Relaxed structures from a DFT study of B on Ti's site in TiO2 (I41/amd)

They can include metastable forms and reference structures, such as a clean host or a free molecule. Learned potentials proposed many of the starting structures, and made any amorphous part.

A periodic cell (BO48Ti23, charge -1), relaxed in r2SCAN:
72
Lattice="0 0 9.58 -7.5551 7.5551 0 -9.4438 -1.8888 4.79" pbc="T T T"
Ti -3.773 2.836 1.2
Ti -7.549 6.598 1.216
O -5.709 2.815 1.639
O -9.437 6.644 1.583
O -7.591 2.86 3.205
O -3.81 2.85 3.241
O -11.336 6.62 3.163
O -7.546 6.672 3.205
Ti -5.657 -0.957 3.591
Ti -5.709 2.834 3.583
Ti -9.445 6.629 3.606
O -9.461 0.955 3.709
Ti -9.471 2.795 3.733
O -5.677 0.943 4.01
O -1.929 0.983 3.987
O -13.22 4.721 3.994
O -5.696 4.719 4.022
O -9.451 4.78 3.973
O -5.607 -0.959 5.577
O -13.287 2.841 5.57
O -5.771 2.812 5.609
O -9.415 2.905 5.564
O -9.468 6.653 5.561
O -9.333 -0.805 5.694
Ti -5.651 0.923 5.975
Ti -1.881 0.964 5.966
Ti -13.21 4.704 5.99
Ti -9.439 4.69 5.957
Ti -5.673 4.689 6.007
O -7.576 0.721 6.374
O -11.445 0.983 6.394
O -3.797 0.972 6.391
O -11.334 4.716 6.397
O -15.101 4.772 6.422
O -7.56 4.8 6.425
B -8.836 0.174 6.518
O -9.353 0.616 7.743
O -1.907 0.928 7.985
O -5.695 1.002 7.969
O -13.213 4.651 7.98
O -5.686 4.725 7.992
O -9.445 4.786 7.997
Ti -11.353 0.947 8.224
Ti -3.752 0.946 8.393
Ti -15.091 4.727 8.404
Ti -11.316 4.699 8.382
Ti -7.577 4.804 8.394
Ti -7.504 1 8.463
O -7.459 -0.956 8.831
O -11.219 2.804 8.753
O -3.79 2.837 8.782
O -7.644 2.852 8.787
O -11.377 6.613 8.774
O -7.572 6.667 8.875
O -11.375 4.714 10.35
O -11.281 0.95 10.373
O -3.812 0.935 10.358
O -7.599 0.953 10.38
O -15.095 4.707 10.398
O -7.512 4.747 10.406
Ti -7.555 -0.989 10.796
Ti -11.293 2.785 10.777
Ti -7.607 2.854 10.821
Ti -11.333 6.594 10.763
O -9.443 -0.976 11.195
O -5.671 -0.931 11.188
O -13.235 2.789 11.178
O -9.454 2.913 11.161
O -7.546 -0.967 12.78
O -11.349 2.856 12.765
Ti -9.44 -0.799 13.18
Ti -13.219 2.823 13.161

A periodic cell (BO48Ti23, charge +1), relaxed in r2SCAN:
72
Lattice="0 0 9.58 -7.5551 7.5551 0 -9.4438 -1.8888 4.79" pbc="T T T"
Ti -3.818 2.818 1.19
Ti -7.571 6.351 1.286
O -5.727 2.767 1.649
O -9.412 6.712 1.615
O -7.584 2.807 3.231
O -3.807 2.768 3.24
O -7.574 6.479 3.246
O -11.319 6.595 3.181
Ti -5.649 -0.962 3.605
Ti -5.663 2.827 3.61
Ti -9.457 6.643 3.637
Ti -9.469 2.841 3.669
O -9.452 0.834 3.918
O -5.7 0.923 4.014
O -1.81 0.949 3.967
O -13.181 4.72 4.007
O -5.659 4.715 3.998
O -9.497 4.657 4.063
O -9.412 0.246 5.244
O -5.665 -0.955 5.589
O -9.306 2.64 5.628
O -13.394 2.843 5.578
O -5.612 2.843 5.594
O -9.481 6.577 5.591
Ti -5.658 0.935 5.968
Ti -1.939 0.995 5.957
Ti -13.234 4.703 5.989
Ti -9.45 4.705 6.014
Ti -5.641 4.692 5.986
B -8.949 1.35 6.22
O -3.784 0.952 6.379
O -11.513 1.079 6.387
O -7.506 1.151 6.378
O -11.333 4.614 6.396
O -7.555 4.705 6.419
O -15.164 4.838 6.405
O -9.381 1.038 7.597
O -5.688 0.852 7.973
O -1.906 0.917 7.957
O -13.231 4.709 7.971
O -9.438 4.737 7.99
O -5.693 4.781 7.986
Ti -11.334 0.972 8.196
Ti -7.548 0.917 8.358
Ti -3.789 0.934 8.394
Ti -15.116 4.712 8.386
Ti -11.34 4.689 8.396
Ti -7.546 4.651 8.37
O -7.629 -0.953 8.77
O -11.309 2.802 8.793
O -7.548 2.825 8.813
O -3.845 2.817 8.769
O -11.326 6.579 8.787
O -7.568 6.684 8.987
O -11.306 0.923 10.37
O -7.62 0.895 10.35
O -3.794 0.92 10.35
O -7.59 4.629 10.434
O -15.084 4.71 10.365
O -11.281 4.692 10.381
Ti -7.484 -1.002 10.77
Ti -11.328 2.782 10.794
Ti -11.294 6.591 10.758
Ti -7.575 2.702 10.852
O -9.445 -1.031 11.167
O -5.642 -0.944 11.166
O -13.218 2.834 11.202
O -9.464 2.743 11.263
O -7.54 -1.01 12.74
O -11.356 2.782 12.807
Ti -9.452 -1.035 13.015
Ti -13.225 2.822 13.192

A periodic cell (BO48Ti23, charge +3), relaxed in r2SCAN:
72
Lattice="0 0 9.58 -7.5551 7.5551 0 -9.4438 -1.8888 4.79" pbc="T T T"
Ti -3.897 2.795 1.097
Ti -7.566 6.332 1.292
O -5.683 2.809 1.605
O -9.406 6.758 1.591
O -3.649 2.826 3.039
O -7.542 2.696 3.242
O -7.564 6.446 3.228
O -11.31 6.566 3.166
Ti -5.652 -0.96 3.582
Ti -5.623 2.825 3.586
Ti -9.449 6.647 3.597
Ti -9.451 2.863 3.697
O -1.779 0.94 3.948
O -5.567 0.938 3.974
O -9.453 4.639 4.039
O -13.208 4.722 3.992
O -5.601 4.694 3.975
O -9.814 0.716 4.255
O -5.716 -0.946 5.565
O -9.936 0.394 5.628
O -13.243 2.814 5.571
O -5.666 2.832 5.559
O -9.493 6.591 5.56
O -9.293 2.737 5.696
Ti -5.693 0.936 5.931
Ti -1.974 0.955 5.935
Ti -13.227 4.715 5.977
Ti -5.631 4.695 5.985
Ti -9.438 4.759 6.051
O -11.264 0.697 6.245
O -3.817 0.968 6.326
O -7.626 1.063 6.355
B -8.937 1.596 6.442
O -11.326 4.672 6.389
O -7.529 4.743 6.426
O -15.151 4.786 6.386
O -9.393 1.31 7.774
O -5.7 0.852 7.921
O -1.937 0.858 7.897
O -13.23 4.736 7.956
O -9.421 4.713 7.988
O -5.656 4.764 7.983
Ti -11.261 0.977 8.328
Ti -7.503 0.895 8.397
Ti -3.797 0.893 8.357
Ti -7.509 4.636 8.371
Ti -15.098 4.692 8.371
Ti -11.342 4.698 8.377
O -3.8 2.801 8.737
O -7.661 -0.954 8.764
O -11.369 2.83 8.799
O -7.457 2.824 8.824
O -11.327 6.573 8.773
O -7.542 6.697 8.967
O -11.267 0.922 10.292
O -7.581 0.89 10.349
O -3.881 0.902 10.312
O -7.619 4.619 10.433
O -15.074 4.694 10.354
O -11.246 4.697 10.387
Ti -7.494 -1.018 10.763
Ti -7.605 2.698 10.848
Ti -11.327 2.831 10.791
Ti -11.297 6.593 10.762
O -9.456 -1.059 11.147
O -5.659 -0.995 11.172
O -13.19 2.801 11.191
O -9.439 2.718 11.285
O -7.582 -0.868 12.756
O -11.316 2.789 12.807
Ti -9.472 -1.082 12.975
Ti -13.193 2.832 13.182

A periodic cell (BO48Ti23, atomic moments summing to 0.9 μB), relaxed in r2SCAN:
72
Lattice="0 0 9.58 -7.5551 7.5551 0 -9.4438 -1.8888 4.79" pbc="T T T"
Ti -3.844 2.799 1.157
Ti -7.58 6.549 1.24
O -5.742 2.811 1.642
O -9.493 6.509 1.624
O -7.599 2.777 3.223
O -3.805 2.84 3.212
O -7.589 6.494 3.214
O -11.36 6.63 3.196
Ti -5.711 -0.949 3.599
Ti -5.68 2.852 3.591
Ti -9.479 6.624 3.587
Ti -9.456 2.801 3.701
O -1.779 0.966 3.928
O -5.623 0.951 3.999
O -13.219 4.716 3.988
O -5.682 4.727 4.005
O -9.537 4.666 4.061
O -9.325 1.014 4.588
O -5.7 -0.953 5.589
O -13.29 2.827 5.558
O -5.612 2.855 5.6
O -9.447 6.651 5.566
O -9.527 -1.115 5.679
O -9.191 2.886 5.755
Ti -5.571 0.946 5.942
Ti -1.814 1.015 5.989
B -8.889 1.477 5.969
Ti -13.237 4.697 5.983
Ti -5.645 4.737 5.986
Ti -9.434 4.81 6.025
O -7.491 1.153 6.233
O -11.516 0.928 6.31
O -3.73 0.936 6.406
O -15.117 4.681 6.413
O -11.337 4.678 6.385
O -7.534 4.798 6.381
O -9.37 1.047 7.363
O -5.702 0.851 7.922
O -1.862 1.058 8.036
O -13.227 4.719 7.985
O -5.668 4.704 7.969
O -9.439 4.77 7.98
Ti -11.344 0.928 8.121
Ti -7.551 0.949 8.282
Ti -3.757 0.911 8.39
Ti -15.133 4.737 8.379
Ti -11.336 4.679 8.376
Ti -7.542 4.727 8.392
O -7.709 -0.931 8.741
O -11.21 2.78 8.727
O -7.62 2.797 8.74
O -3.895 2.799 8.767
O -11.308 6.584 8.781
O -7.525 6.604 8.777
O -11.321 0.934 10.315
O -7.596 0.93 10.289
O -7.593 4.646 10.338
O -11.366 4.666 10.346
O -3.855 0.89 10.359
O -15.102 4.751 10.365
Ti -7.619 -0.931 10.798
Ti -11.318 2.761 10.764
Ti -7.597 2.79 10.785
Ti -11.368 6.562 10.78
O -5.712 -0.974 11.204
O -9.45 -0.913 11.237
O -13.199 2.85 11.188
O -9.463 2.772 11.268
O -7.602 -0.843 12.817
O -11.33 2.674 12.802
Ti -13.218 2.807 13.178
Ti -9.462 -0.915 13.439

A periodic cell (BO48Ti23, charge +2, atomic moments summing to 0.9 μB), relaxed in r2SCAN:
72
Lattice="0 0 9.58 -7.5551 7.5551 0 -9.4438 -1.8888 4.79" pbc="T T T"
Ti -3.811 2.815 1.191
Ti -7.565 6.334 1.297
O -9.406 6.737 1.601
O -5.722 2.764 1.659
O -3.797 2.841 3.235
O -7.576 6.495 3.236
O -11.318 6.596 3.172
O -7.594 2.713 3.257
Ti -5.644 -0.961 3.599
Ti -5.66 2.825 3.614
Ti -9.458 6.675 3.619
Ti -9.465 2.922 3.665
O -9.475 0.757 4.045
O -5.649 0.924 4.011
O -1.817 0.972 3.959
O -13.185 4.72 4
O -9.478 4.692 4.044
O -5.698 4.71 3.998
O -9.429 0.308 5.308
O -5.688 -0.952 5.583
O -9.311 2.709 5.646
O -13.333 2.833 5.589
O -5.62 2.84 5.6
O -9.508 6.598 5.578
Ti -1.961 1.015 5.943
Ti -5.654 0.937 5.962
Ti -13.23 4.708 5.985
Ti -5.629 4.692 5.991
Ti -9.448 4.764 6.044
B -8.936 1.515 6.321
O -11.476 0.913 6.375
O -3.79 0.954 6.372
O -7.534 1.151 6.368
O -11.331 4.648 6.397
O -7.542 4.737 6.427
O -15.161 4.82 6.394
O -9.379 1.173 7.655
O -1.889 0.969 7.947
O -5.691 0.857 7.962
O -13.232 4.709 7.967
O -9.431 4.721 7.991
O -5.674 4.766 7.989
Ti -11.341 0.978 8.204
Ti -7.54 0.916 8.379
Ti -3.798 0.931 8.396
Ti -7.525 4.631 8.372
Ti -15.107 4.698 8.381
Ti -11.342 4.69 8.393
O -7.63 -0.952 8.76
O -11.326 2.815 8.799
O -7.502 2.82 8.83
O -3.843 2.814 8.777
O -11.303 6.585 8.775
O -7.562 6.645 8.962
O -3.842 0.914 10.34
O -11.259 0.931 10.364
O -7.652 0.888 10.353
O -7.586 4.619 10.45
O -15.04 4.701 10.356
O -11.283 4.702 10.382
Ti -7.462 -1.011 10.747
Ti -11.321 2.798 10.787
Ti -11.287 6.595 10.752
Ti -7.572 2.693 10.864
O -9.45 -1.141 11.109
O -5.645 -0.956 11.167
O -13.197 2.823 11.211
O -9.455 2.796 11.274
O -7.565 -0.944 12.736
O -11.327 2.728 12.83
Ti -9.455 -1.155 12.919
Ti -13.21 2.813 13.198

A periodic cell (BO48Ti23, charge +3), relaxed in r2SCAN:
72
Lattice="0 0 9.58 -7.5551 7.5551 0 -9.4438 -1.8888 4.79" pbc="T T T"
Ti -3.809 2.87 1.146
Ti -7.495 6.473 1.288
O -5.647 2.884 1.604
O -9.404 6.684 1.609
O -3.672 2.837 3.114
O -7.54 2.722 3.197
O -11.298 6.578 3.195
O -7.514 6.58 3.229
Ti -9.42 2.941 3.531
Ti -5.659 -0.949 3.601
Ti -5.631 2.813 3.575
Ti -9.424 6.663 3.584
O -5.491 0.95 3.949
O -1.794 0.97 3.969
O -13.231 4.744 4.006
O -9.363 4.726 4.005
O -5.622 4.675 4.033
O -9.758 1.005 4.237
B -10.227 1.568 5.439
O -13.154 2.849 5.548
O -5.789 -0.91 5.587
O -9.679 2.828 5.575
O -5.794 2.764 5.576
O -9.39 6.636 5.579
O -9.112 -0.856 5.867
Ti -5.405 0.932 5.913
Ti -1.778 0.982 5.943
Ti -5.703 4.646 6.015
Ti -13.208 4.73 5.996
Ti -9.464 4.783 6.005
O -11.22 1.043 6.237
O -8.513 0.152 6.449
O -3.686 0.965 6.355
O -15.066 4.625 6.45
O -7.584 4.621 6.412
O -11.333 4.834 6.396
O -9.276 0.871 7.838
O -5.793 0.934 7.782
O -1.906 0.962 7.985
O -13.193 4.68 8.002
O -9.428 4.848 7.984
O -5.691 4.788 7.985
Ti -11.271 0.991 8.288
Ti -3.73 0.945 8.414
Ti -15.062 4.662 8.423
Ti -7.569 4.678 8.385
Ti -11.326 4.753 8.388
Ti -7.5 0.865 8.545
O -11.202 2.836 8.729
O -7.582 2.831 8.798
O -3.838 2.846 8.757
O -11.394 6.64 8.798
O -7.497 -1.004 8.879
O -7.55 6.79 8.962
O -11.251 0.959 10.28
O -7.495 0.922 10.397
O -3.768 0.961 10.357
O -15.158 4.666 10.444
O -11.306 4.722 10.361
O -7.554 4.695 10.39
Ti -7.5 -1.062 10.841
Ti -11.359 2.832 10.753
Ti -7.555 2.804 10.794
Ti -11.29 6.608 10.799
O -5.655 -0.989 11.21
O -13.232 2.743 11.151
O -9.422 2.822 11.184
O -9.416 -0.883 11.281
O -11.342 2.904 12.714
O -7.558 -0.811 12.83
Ti -13.218 2.866 13.145
Ti -9.451 -0.859 13.215

A periodic cell (BO48Ti23, charge +2, atomic moments summing to 0.9 μB), relaxed in r2SCAN:
72
Lattice="0 0 9.58 -7.5551 7.5551 0 -9.4438 -1.8888 4.79" pbc="T T T"
Ti -3.828 2.849 1.172
Ti -7.539 6.297 1.259
O -5.693 2.756 1.603
O -9.366 6.729 1.582
O -11.277 6.559 3.148
O -7.576 2.667 3.213
O -3.764 2.768 3.163
O -7.552 6.454 3.216
Ti -5.61 -0.969 3.566
Ti -5.678 2.786 3.59
Ti -9.451 2.902 3.634
Ti -9.42 6.651 3.607
O -9.427 0.731 4.042
O -5.608 0.902 3.978
O -1.803 0.945 3.965
O -13.192 4.704 3.959
O -9.413 4.667 4.021
O -5.657 4.675 3.961
O -9.504 0.297 5.308
O -5.564 -0.989 5.535
O -9.549 2.694 5.617
O -13.389 2.842 5.557
O -5.657 2.801 5.566
O -9.511 6.57 5.566
Ti -5.649 4.674 5.948
Ti -5.659 0.897 5.959
Ti -1.942 0.949 5.968
Ti -13.242 4.713 5.962
Ti -9.489 4.719 6.025
B -9.976 1.509 6.306
O -7.437 0.787 6.357
O -3.746 0.93 6.394
O -11.385 1.23 6.363
O -11.347 4.633 6.399
O -7.563 4.669 6.383
O -15.154 4.844 6.369
O -9.528 1.167 7.641
O -1.842 0.98 7.939
O -5.686 4.726 7.949
O -5.652 0.944 8.008
O -13.234 4.722 7.951
O -9.449 4.716 7.97
Ti -7.576 0.887 8.173
Ti -7.54 4.585 8.329
Ti -11.372 0.972 8.385
Ti -3.789 0.953 8.378
Ti -15.104 4.695 8.372
Ti -11.36 4.715 8.394
O -7.63 -0.959 8.725
O -11.388 2.836 8.828
O -7.564 2.775 8.762
O -3.785 2.828 8.781
O -11.306 6.604 8.777
O -7.544 6.615 8.93
O -7.663 0.865 10.329
O -15.032 4.685 10.328
O -11.264 0.922 10.351
O -3.708 0.958 10.359
O -7.561 4.584 10.4
O -11.265 4.721 10.387
Ti -7.435 -0.987 10.702
Ti -11.252 6.63 10.745
Ti -7.579 2.635 10.793
Ti -11.326 2.842 10.798
O -9.419 -1.173 11.09
O -5.613 -0.922 11.13
O -13.208 2.798 11.184
O -9.448 2.787 11.24
O -7.525 -0.96 12.71
O -11.324 2.749 12.803
Ti -9.403 -1.18 12.898
Ti -13.23 2.825 13.163

A periodic cell (BO48Ti23, charge +2, atomic moments summing to 0.9 μB), relaxed in r2SCAN:
72
Lattice="0 0 9.58 -7.5551 7.5551 0 -9.4438 -1.8888 4.79" pbc="T T T"
Ti -3.804 2.877 1.191
Ti -7.511 6.323 1.274
O -5.661 2.777 1.623
O -9.342 6.75 1.603
O -7.548 2.734 3.232
O -3.739 2.791 3.186
O -7.529 6.48 3.234
O -11.258 6.601 3.167
Ti -5.59 -0.937 3.582
Ti -5.662 2.819 3.617
Ti -9.433 2.943 3.639
Ti -9.399 6.683 3.61
O -9.384 0.808 3.908
O -5.605 0.931 3.993
O -1.767 0.976 3.986
O -13.16 4.733 3.986
O -9.401 4.71 4.048
O -5.617 4.708 3.98
O -9.447 0.212 5.097
O -5.533 -0.956 5.556
O -9.52 2.716 5.64
O -5.64 2.836 5.586
O -13.364 2.872 5.584
O -9.49 6.611 5.588
Ti -5.644 0.925 5.976
Ti -1.908 0.985 6
Ti -13.212 4.746 5.982
Ti -5.624 4.707 5.966
Ti -9.456 4.781 6.043
O -7.42 0.813 6.375
O -3.723 0.973 6.416
O -11.347 1.258 6.378
B -10.005 1.661 6.418
O -11.318 4.656 6.42
O -7.541 4.706 6.403
O -15.127 4.878 6.382
O -9.51 1.237 7.672
O -5.631 0.974 8.024
O -1.823 0.984 7.961
O -13.211 4.766 7.97
O -9.425 4.751 7.993
O -5.661 4.762 7.969
Ti -7.544 0.92 8.186
Ti -11.366 0.991 8.427
Ti -3.758 0.984 8.393
Ti -7.518 4.621 8.352
Ti -15.081 4.731 8.383
Ti -11.337 4.749 8.412
O -7.617 -0.925 8.74
O -7.537 2.807 8.784
O -11.371 2.869 8.847
O -3.758 2.861 8.803
O -11.287 6.639 8.797
O -7.525 6.632 8.95
O -15.016 4.719 10.339
O -7.635 0.896 10.355
O -11.252 0.957 10.377
O -3.673 0.989 10.383
O -7.526 4.608 10.418
O -11.247 4.753 10.406
Ti -7.429 -0.958 10.724
Ti -7.547 2.664 10.812
Ti -11.307 2.882 10.816
Ti -11.237 6.666 10.767
O -9.397 -1.12 11.112
O -5.591 -0.889 11.148
O -13.189 2.832 11.205
O -9.425 2.829 11.26
O -7.497 -0.965 12.728
O -11.303 2.795 12.82
Ti -9.374 -1.146 12.943
Ti -13.213 2.86 13.186

A periodic cell (BO48Ti23, charge +1), relaxed in r2SCAN:
72
Lattice="0 0 9.58 -7.5551 7.5551 0 -9.4438 -1.8888 4.79" pbc="T T T"
Ti -3.644 2.857 1.183
Ti -7.503 6.58 1.241
O -5.611 2.912 1.571
O -9.399 6.728 1.595
O -3.688 2.804 3.088
O -7.526 2.746 3.178
O -11.294 6.556 3.178
O -7.523 6.596 3.192
Ti -9.44 2.82 3.536
Ti -5.591 2.818 3.518
Ti -5.666 -0.955 3.571
Ti -9.424 6.613 3.609
O -5.548 0.938 3.922
O -1.826 0.937 3.981
O -13.236 4.732 3.997
O -9.382 4.659 4.011
O -5.608 4.693 4.001
O -9.808 0.958 4.127
O -9.023 -0.879 5.518
O -13.129 2.828 5.547
O -5.754 2.786 5.55
O -5.769 -0.933 5.56
B -9.833 1.277 5.594
O -9.453 2.695 5.599
O -9.403 6.577 5.568
Ti -5.473 0.928 5.909
Ti -1.803 0.935 5.942
Ti -9.438 4.641 5.971
Ti -13.201 4.719 5.974
Ti -5.679 4.654 5.984
O -8.715 0.38 6.123
O -3.742 0.91 6.327
O -11.106 1 6.304
O -15.069 4.603 6.417
O -11.313 4.737 6.371
O -7.561 4.677 6.41
O -5.818 0.954 7.755
O -1.929 0.881 7.941
O -9.434 4.734 7.974
O -13.201 4.75 7.968
O -5.668 4.78 7.972
Ti -3.784 0.946 8.376
Ti -11.173 0.975 8.359
O -9.39 1.11 8.385
Ti -15.063 4.687 8.388
Ti -11.314 4.73 8.383
Ti -7.55 4.736 8.388
Ti -7.604 0.926 8.56
O -3.779 2.832 8.729
O -7.54 -0.966 8.806
O -11.397 2.858 8.778
O -7.468 2.887 8.823
O -11.398 6.633 8.778
O -7.573 6.695 8.857
O -3.764 0.965 10.331
O -11.37 0.936 10.365
O -7.426 0.943 10.404
O -15.137 4.688 10.389
O -11.239 4.736 10.358
O -7.594 4.753 10.413
Ti -11.339 2.818 10.749
Ti -7.492 -1.027 10.789
Ti -7.493 2.864 10.797
Ti -11.271 6.61 10.776
O -5.632 -0.998 11.171
O -9.423 -0.873 11.193
O -13.235 2.797 11.157
O -9.423 2.756 11.176
O -7.547 -0.868 12.738
O -11.339 2.935 12.718
Ti -13.212 2.839 13.141
Ti -9.466 -0.898 13.166

A periodic cell (BO48Ti23, charge +1), relaxed in r2SCAN:
72
Lattice="0 0 9.58 -7.5551 7.5551 0 -9.4438 -1.8888 4.79" pbc="T T T"
Ti -3.784 2.878 1.184
Ti -7.522 6.35 1.263
O -5.656 2.795 1.616
O -9.353 6.729 1.613
O -7.526 2.795 3.213
O -3.738 2.797 3.189
O -7.531 6.49 3.237
O -11.261 6.581 3.175
Ti -5.604 -0.931 3.587
Ti -5.639 2.836 3.606
Ti -9.403 6.646 3.638
Ti -9.418 2.859 3.65
O -9.402 0.872 3.925
O -5.596 0.943 3.988
O -1.791 0.953 3.994
O -13.173 4.743 3.994
O -5.609 4.728 3.985
O -9.399 4.672 4.063
O -9.52 0.281 5.241
O -5.551 -0.944 5.566
O -9.541 2.673 5.625
O -13.372 2.881 5.573
O -5.604 2.855 5.577
O -9.465 6.589 5.6
Ti -5.622 0.943 5.971
Ti -1.9 0.962 5.998
Ti -13.22 4.748 5.987
Ti -9.467 4.7 6.022
Ti -5.629 4.716 5.965
B -9.945 1.396 6.223
O -7.379 0.939 6.378
O -3.716 0.989 6.417
O -11.386 1.258 6.387
O -11.323 4.655 6.413
O -7.544 4.673 6.397
O -15.128 4.88 6.396
O -9.508 1.077 7.599
O -5.617 0.944 8.037
O -1.842 0.938 7.971
O -13.208 4.761 7.977
O -9.423 4.768 7.988
O -5.669 4.781 7.97
Ti -7.557 0.933 8.178
Ti -7.526 4.641 8.346
Ti -11.334 0.983 8.383
Ti -3.764 0.974 8.4
Ti -11.328 4.736 8.414
Ti -15.089 4.752 8.39
O -7.617 -0.915 8.744
O -7.563 2.818 8.767
O -11.321 2.855 8.829
O -3.749 2.865 8.796
O -11.29 6.625 8.806
O -7.514 6.708 8.979
O -11.263 0.948 10.362
O -7.591 0.913 10.352
O -3.686 0.981 10.384
O -7.536 4.629 10.401
O -15.054 4.736 10.352
O -11.243 4.739 10.399
Ti -7.443 -0.943 10.749
Ti -7.538 2.683 10.814
Ti -11.299 2.852 10.813
Ti -11.242 6.651 10.771
O -9.398 -1.022 11.17
O -5.593 -0.899 11.153
O -13.193 2.843 11.193
O -9.42 2.779 11.253
O -7.488 -0.957 12.734
O -11.318 2.844 12.797
Ti -9.4 -1.008 13.02
Ti -13.204 2.871 13.177

A periodic cell (BO96Ti47, charge -1), relaxed in r2SCAN:
144
Lattice="0 -7.5551 9.58 0 7.5551 9.58 -11.3326 -7.5551 0" pbc="T T T"
O -3.762 -2.825 0.794
Ti -7.529 -4.741 1.178
O -5.67 -4.721 1.603
O -1.879 -0.897 1.605
O -11.319 -8.457 3.216
O -7.565 -4.672 3.175
O -3.78 -4.723 3.191
O -3.78 -0.952 3.18
Ti -9.425 -8.506 3.61
Ti -5.642 -4.727 3.601
Ti -5.669 -0.955 3.59
Ti -1.885 -0.931 3.603
Ti -9.38 -4.702 3.671
O -9.345 -6.627 4.035
O -5.68 -6.617 3.996
O -5.657 -2.843 4.003
O -1.882 -2.83 3.997
O -1.916 0.957 3.982
O -9.424 -8.508 5.604
O -9.46 -4.716 5.591
O -5.666 -4.73 5.579
O -1.875 -4.728 5.59
O -5.667 -0.953 5.583
O -1.906 -0.929 5.571
O -1.835 2.837 5.569
Ti -9.492 -10.401 6.019
Ti -9.442 -6.647 6.007
Ti -5.662 -6.622 5.995
Ti -9.459 -2.812 6.014
Ti -5.652 -2.837 5.997
Ti -1.853 -2.818 5.996
Ti -5.66 0.939 5.988
Ti -1.881 0.985 5.963
O -11.325 -6.614 6.384
O -7.549 -6.609 6.407
O -3.777 -6.611 6.393
O -7.562 -2.858 6.394
O -3.776 -2.839 6.393
O -0.006 -2.785 6.364
O -3.775 0.962 6.387
O -0.002 4.761 6.417
O -9.449 -10.362 7.988
O -9.438 -6.591 7.987
O -5.665 -6.61 7.976
O -1.896 -6.631 7.983
O -9.451 -2.792 7.985
O -5.669 -2.825 7.972
O -1.893 -2.8 7.98
O -5.659 0.946 7.97
O -1.89 0.993 7.964
O -1.889 4.745 7.974
Ti -7.578 -10.39 8.379
Ti -7.55 -6.61 8.392
Ti -3.769 -6.599 8.387
Ti -0.002 -6.473 8.399
Ti -7.55 -2.839 8.381
Ti -3.761 -2.824 8.38
Ti -7.55 0.926 8.377
Ti -3.766 0.955 8.376
Ti -0.008 0.961 8.39
Ti -0.017 4.779 8.412
O 0.001 -4.713 8.485
Ti -0.011 -2.871 8.504
O -7.545 -8.505 8.799
O -3.787 -8.497 8.79
O -11.331 -4.67 8.801
O -7.554 -4.722 8.796
O -3.782 -4.714 8.778
O -7.539 -0.954 8.791
O -3.769 -0.926 8.783
O -0.014 -0.89 8.758
O -3.78 2.845 8.796
O -0.023 6.66 8.881
O -11.304 -10.331 10.339
O -7.615 -10.408 10.382
O -7.547 -6.614 10.38
O -3.817 -6.61 10.367
O -11.323 -2.812 10.421
O -7.561 -2.836 10.372
O -3.819 -2.813 10.357
O -7.5 0.928 10.367
O -3.778 0.956 10.371
O -0.005 0.974 10.359
O -11.211 -14.023 10.485
Ti 0 -1.002 10.738
Ti -7.564 -8.51 10.782
Ti -3.776 -8.487 10.778
Ti -11.327 -4.75 10.775
Ti -7.55 -4.726 10.792
Ti -3.757 -4.707 10.769
Ti -11.324 -0.969 10.792
Ti -7.54 -0.955 10.785
Ti -3.767 -0.938 10.772
Ti -3.757 2.842 10.774
O -9.454 -12.491 11.154
O -9.44 -8.462 11.187
O -5.672 -8.523 11.186
O -9.446 -4.719 11.199
O -5.69 -4.713 11.214
O -1.984 -4.687 11.175
O -9.429 -0.921 11.204
O -5.658 -0.94 11.195
O -1.893 -0.937 11.178
O -1.89 2.843 11.194
B -10.715 -13.041 11.3
O -11.231 -12.612 12.53
O -11.331 -8.464 12.764
O -7.562 -8.537 12.772
O -7.571 -4.724 12.785
O -3.789 -4.72 12.812
O -7.54 -0.983 12.77
O -3.768 -0.975 12.77
O -0.004 2.82 12.777
Ti -1.89 -4.729 13.001
Ti -9.463 -8.48 13.162
Ti -9.45 -4.716 13.186
Ti -5.672 -4.729 13.172
Ti -5.649 -0.961 13.178
Ti -1.868 -0.959 13.165
Ti -1.877 2.834 13.195
O -1.776 -2.868 13.538
O -9.54 -10.402 13.566
O -9.439 -6.613 13.591
O -5.678 -6.623 13.577
O -9.455 -2.836 13.592
O -5.671 -2.842 13.592
O -1.896 0.94 13.584
O -1.92 -0.968 15.137
O -9.416 -8.51 15.153
O -9.464 -4.733 15.181
O -5.688 -4.732 15.17
O -5.66 -0.952 15.169
Ti -1.885 -2.875 15.546
Ti -9.451 -6.62 15.587
Ti -5.68 -2.849 15.582
Ti -1.883 0.922 15.569
O -7.554 -6.623 15.977
O -3.775 -2.866 15.97
O -7.563 -2.848 15.987
O -0.001 0.886 15.982
O -9.432 -6.639 17.564
O -5.668 -2.83 17.563
Ti -3.777 -2.821 17.959
O -7.547 -4.73 18.372
